Relaxed structures: In2Al5As4Sb3

A uniaxial stress strained In2Al5As4Sb3 along [0001]. Positive strain is tensile. Indices refer to the conventional cell of the ordered crystal (R3m). The atoms and the rest of the lattice relaxed, so that the only stress is the imposed one.

In2Al5As4Sb3 (R3m), relaxed in r2SCAN (VASP):
{"group": "R3m", "cell": {"a": 4.246, "c": 73.046}, "sites": [["Al", "3a", 0, 0, 0.0014], ["Al", "3a", 0, 0, 0.1385], ["Al", "3a", 0, 0, 0.291], ["Al", "3a", 0, 0, 0.4281], ["Al", "3a", 0, 0, 0.7177], ["As", "3a", 0, 0, 0.172], ["As", "3a", 0, 0, 0.3247], ["As", "3a", 0, 0, 0.4619], ["As", "3a", 0, 0, 0.7515], ["In", "3a", 0, 0, 0.5728], ["In", "3a", 0, 0, 0.8514], ["Sb", "3a", 0, 0, 0.0379], ["Sb", "3a", 0, 0, 0.6112], ["Sb", "3a", 0, 0, 0.8899]]}

In2Al5As4Sb3 (R3m), relaxed in PBEsol (VASP):
{"group": "R3m", "cell": {"a": 4.24, "c": 72.891}, "sites": [["Al", "3a", 0, 0, 0.0013], ["Al", "3a", 0, 0, 0.1384], ["Al", "3a", 0, 0, 0.291], ["Al", "3a", 0, 0, 0.4281], ["Al", "3a", 0, 0, 0.7177], ["As", "3a", 0, 0, 0.1721], ["As", "3a", 0, 0, 0.3248], ["As", "3a", 0, 0, 0.462], ["As", "3a", 0, 0, 0.7515], ["In", "3a", 0, 0, 0.5729], ["In", "3a", 0, 0, 0.8514], ["Sb", "3a", 0, 0, 0.0378], ["Sb", "3a", 0, 0, 0.6112], ["Sb", "3a", 0, 0, 0.8898]]}

In2Al5As4Sb3 (R3m), relaxed in SOGGA (VASP):
{"group": "R3m", "cell": {"a": 4.226, "c": 72.663}, "sites": [["Al", "3a", 0, 0, 0.0013], ["Al", "3a", 0, 0, 0.1384], ["Al", "3a", 0, 0, 0.291], ["Al", "3a", 0, 0, 0.4281], ["Al", "3a", 0, 0, 0.7178], ["As", "3a", 0, 0, 0.1721], ["As", "3a", 0, 0, 0.3248], ["As", "3a", 0, 0, 0.462], ["As", "3a", 0, 0, 0.7516], ["In", "3a", 0, 0, 0.5729], ["In", "3a", 0, 0, 0.8514], ["Sb", "3a", 0, 0, 0.0378], ["Sb", "3a", 0, 0, 0.6111], ["Sb", "3a", 0, 0, 0.8898]]}

In2Al5As4Sb3 (R3m), -0.75% uniaxial strain along [0001], relaxed in r2SCAN (VASP):
{"group": "R3m", "cell": {"a": 4.253, "c": 72.501}, "sites": [["Al", "3a", 0, 0, 0.2823], ["Al", "3a", 0, 0, 0.5719], ["Al", "3a", 0, 0, 0.7091], ["Al", "3a", 0, 0, 0.8616], ["Al", "3a", 0, 0, 0.9987], ["As", "3a", 0, 0, 0.2485], ["As", "3a", 0, 0, 0.5381], ["As", "3a", 0, 0, 0.6752], ["As", "3a", 0, 0, 0.828], ["In", "3a", 0, 0, 0.1487], ["In", "3a", 0, 0, 0.4272], ["Sb", "3a", 0, 0, 0.1101], ["Sb", "3a", 0, 0, 0.3887], ["Sb", "3a", 0, 0, 0.962]]}

In2Al5As4Sb3 (R3m), -0.75% uniaxial strain along [0001], relaxed in PBEsol (VASP):
{"group": "R3m", "cell": {"a": 4.247, "c": 72.344}, "sites": [["Al", "3a", 0, 0, 0.0012], ["Al", "3a", 0, 0, 0.1384], ["Al", "3a", 0, 0, 0.2909], ["Al", "3a", 0, 0, 0.428], ["Al", "3a", 0, 0, 0.7177], ["As", "3a", 0, 0, 0.1722], ["As", "3a", 0, 0, 0.3249], ["As", "3a", 0, 0, 0.462], ["As", "3a", 0, 0, 0.7516], ["In", "3a", 0, 0, 0.5728], ["In", "3a", 0, 0, 0.8513], ["Sb", "3a", 0, 0, 0.0379], ["Sb", "3a", 0, 0, 0.6112], ["Sb", "3a", 0, 0, 0.8899]]}

In2Al5As4Sb3 (R3m), -0.75% uniaxial strain along [0001], relaxed in SOGGA (VASP):
{"group": "R3m", "cell": {"a": 4.234, "c": 72.117}, "sites": [["Al", "3a", 0, 0, 0.0012], ["Al", "3a", 0, 0, 0.1383], ["Al", "3a", 0, 0, 0.2909], ["Al", "3a", 0, 0, 0.428], ["Al", "3a", 0, 0, 0.7177], ["As", "3a", 0, 0, 0.1722], ["As", "3a", 0, 0, 0.3249], ["As", "3a", 0, 0, 0.4621], ["As", "3a", 0, 0, 0.7517], ["In", "3a", 0, 0, 0.5728], ["In", "3a", 0, 0, 0.8513], ["Sb", "3a", 0, 0, 0.0379], ["Sb", "3a", 0, 0, 0.6112], ["Sb", "3a", 0, 0, 0.8898]]}

In2Al5As4Sb3 (R3m), +0.75% uniaxial strain along [0001], relaxed in r2SCAN (VASP):
{"group": "R3m", "cell": {"a": 4.239, "c": 73.596}, "sites": [["Al", "3a", 0, 0, 0.0015], ["Al", "3a", 0, 0, 0.1385], ["Al", "3a", 0, 0, 0.291], ["Al", "3a", 0, 0, 0.4282], ["Al", "3a", 0, 0, 0.7178], ["As", "3a", 0, 0, 0.1719], ["As", "3a", 0, 0, 0.3247], ["As", "3a", 0, 0, 0.4618], ["As", "3a", 0, 0, 0.7514], ["In", "3a", 0, 0, 0.5729], ["In", "3a", 0, 0, 0.8515], ["Sb", "3a", 0, 0, 0.0378], ["Sb", "3a", 0, 0, 0.6112], ["Sb", "3a", 0, 0, 0.8898]]}

In2Al5As4Sb3 (R3m), +0.75% uniaxial strain along [0001], relaxed in PBEsol (VASP):
{"group": "R3m", "cell": {"a": 4.232, "c": 73.438}, "sites": [["Al", "3a", 0, 0, 0.2822], ["Al", "3a", 0, 0, 0.5719], ["Al", "3a", 0, 0, 0.709], ["Al", "3a", 0, 0, 0.8615], ["Al", "3a", 0, 0, 0.9986], ["As", "3a", 0, 0, 0.2485], ["As", "3a", 0, 0, 0.5381], ["As", "3a", 0, 0, 0.6753], ["As", "3a", 0, 0, 0.8279], ["In", "3a", 0, 0, 0.1485], ["In", "3a", 0, 0, 0.427], ["Sb", "3a", 0, 0, 0.1102], ["Sb", "3a", 0, 0, 0.3889], ["Sb", "3a", 0, 0, 0.9622]]}

In2Al5As4Sb3 (R3m), +0.75% uniaxial strain along [0001], relaxed in SOGGA (VASP):
{"group": "R3m", "cell": {"a": 4.219, "c": 73.207}, "sites": [["Al", "3a", 0, 0, 0.0013], ["Al", "3a", 0, 0, 0.1385], ["Al", "3a", 0, 0, 0.2911], ["Al", "3a", 0, 0, 0.4281], ["Al", "3a", 0, 0, 0.7178], ["As", "3a", 0, 0, 0.172], ["As", "3a", 0, 0, 0.3248], ["As", "3a", 0, 0, 0.4619], ["As", "3a", 0, 0, 0.7515], ["In", "3a", 0, 0, 0.573], ["In", "3a", 0, 0, 0.8514], ["Sb", "3a", 0, 0, 0.0378], ["Sb", "3a", 0, 0, 0.6111], ["Sb", "3a", 0, 0, 0.8897]]}

In2Al5As4Sb3 (R3m), +1.5% uniaxial strain along [0001], relaxed in r2SCAN (VASP):
{"group": "R3m", "cell": {"a": 4.232, "c": 74.144}, "sites": [["Al", "3a", 0, 0, 0.0015], ["Al", "3a", 0, 0, 0.1386], ["Al", "3a", 0, 0, 0.2911], ["Al", "3a", 0, 0, 0.4282], ["Al", "3a", 0, 0, 0.7179], ["As", "3a", 0, 0, 0.1718], ["As", "3a", 0, 0, 0.3246], ["As", "3a", 0, 0, 0.4617], ["As", "3a", 0, 0, 0.7513], ["In", "3a", 0, 0, 0.573], ["In", "3a", 0, 0, 0.8515], ["Sb", "3a", 0, 0, 0.0378], ["Sb", "3a", 0, 0, 0.6112], ["Sb", "3a", 0, 0, 0.8898]]}

In2Al5As4Sb3 (R3m), +1.5% uniaxial strain along [0001], relaxed in PBEsol (VASP):
{"group": "R3m", "cell": {"a": 4.225, "c": 73.984}, "sites": [["Al", "3a", 0, 0, 0.2822], ["Al", "3a", 0, 0, 0.5718], ["Al", "3a", 0, 0, 0.7089], ["Al", "3a", 0, 0, 0.8614], ["Al", "3a", 0, 0, 0.9986], ["As", "3a", 0, 0, 0.2486], ["As", "3a", 0, 0, 0.5382], ["As", "3a", 0, 0, 0.6754], ["As", "3a", 0, 0, 0.828], ["In", "3a", 0, 0, 0.1485], ["In", "3a", 0, 0, 0.427], ["Sb", "3a", 0, 0, 0.1103], ["Sb", "3a", 0, 0, 0.3889], ["Sb", "3a", 0, 0, 0.9623]]}

In2Al5As4Sb3 (R3m), +1.5% uniaxial strain along [0001], relaxed in SOGGA (VASP):
{"group": "R3m", "cell": {"a": 4.212, "c": 73.752}, "sites": [["Al", "3a", 0, 0, 0.0014], ["Al", "3a", 0, 0, 0.1385], ["Al", "3a", 0, 0, 0.2911], ["Al", "3a", 0, 0, 0.4282], ["Al", "3a", 0, 0, 0.7179], ["As", "3a", 0, 0, 0.172], ["As", "3a", 0, 0, 0.3247], ["As", "3a", 0, 0, 0.4618], ["As", "3a", 0, 0, 0.7514], ["In", "3a", 0, 0, 0.573], ["In", "3a", 0, 0, 0.8515], ["Sb", "3a", 0, 0, 0.0377], ["Sb", "3a", 0, 0, 0.611], ["Sb", "3a", 0, 0, 0.8897]]}

In2Al5As4Sb3 (R3m), +1.5% uniaxial strain along [0001], other dimensions held, relaxed in r2SCAN (VASP):
{"group": "R3m", "cell": {"a": 4.246, "c": 74.144}, "sites": [["Al", "3a", 0, 0, 0.0015], ["Al", "3a", 0, 0, 0.1386], ["Al", "3a", 0, 0, 0.2911], ["Al", "3a", 0, 0, 0.4282], ["Al", "3a", 0, 0, 0.7178], ["As", "3a", 0, 0, 0.1719], ["As", "3a", 0, 0, 0.3246], ["As", "3a", 0, 0, 0.4617], ["As", "3a", 0, 0, 0.7513], ["In", "3a", 0, 0, 0.5729], ["In", "3a", 0, 0, 0.8515], ["Sb", "3a", 0, 0, 0.0378], ["Sb", "3a", 0, 0, 0.6112], ["Sb", "3a", 0, 0, 0.8898]]}

In2Al5As4Sb3 (R3m), +1.5% uniaxial strain along [0001], other dimensions held, relaxed in PBEsol (VASP):
{"group": "R3m", "cell": {"a": 4.24, "c": 73.984}, "sites": [["Al", "3a", 0, 0, 0.2822], ["Al", "3a", 0, 0, 0.5718], ["Al", "3a", 0, 0, 0.709], ["Al", "3a", 0, 0, 0.8614], ["Al", "3a", 0, 0, 0.9986], ["As", "3a", 0, 0, 0.2486], ["As", "3a", 0, 0, 0.5382], ["As", "3a", 0, 0, 0.6754], ["As", "3a", 0, 0, 0.828], ["In", "3a", 0, 0, 0.1485], ["In", "3a", 0, 0, 0.427], ["Sb", "3a", 0, 0, 0.1102], ["Sb", "3a", 0, 0, 0.3889], ["Sb", "3a", 0, 0, 0.9622]]}

In2Al5As4Sb3 (R3m), +1.5% uniaxial strain along [0001], other dimensions held, relaxed in SOGGA (VASP):
{"group": "R3m", "cell": {"a": 4.226, "c": 73.752}, "sites": [["Al", "3a", 0, 0, 0.2822], ["Al", "3a", 0, 0, 0.5718], ["Al", "3a", 0, 0, 0.7089], ["Al", "3a", 0, 0, 0.8615], ["Al", "3a", 0, 0, 0.9986], ["As", "3a", 0, 0, 0.2485], ["As", "3a", 0, 0, 0.5382], ["As", "3a", 0, 0, 0.6753], ["As", "3a", 0, 0, 0.828], ["In", "3a", 0, 0, 0.1485], ["In", "3a", 0, 0, 0.427], ["Sb", "3a", 0, 0, 0.1103], ["Sb", "3a", 0, 0, 0.389], ["Sb", "3a", 0, 0, 0.9623]]}
